Relaxed structures: TiMoRu3Co3

In TiMoRu3Co3, every Ru atom was replaced by Rh, Ir or Pt. Each began in the structure of TiMoRu3Co3, and the atoms and the lattice relaxed within its symmetry.

TiMoPt3Co3 (P-4m2), held on the lattice of TiMoRu3Co3, spin-polarized, relaxed in PBEsol (VASP):
{"group": "P-4m2", "cell": {"a": 3.709, "c": 7.252}, "sites": [["Co", "1b", 0.5, 0.5, 0], ["Co", "2g", 0, 0.5, 0.7497], ["Mo", "1d", 0, 0, 0.5], ["Pt", "1c", 0.5, 0.5, 0.5], ["Pt", "2g", 0, 0.5, 0.2376], ["Ti", "1a", 0, 0, 0]]}
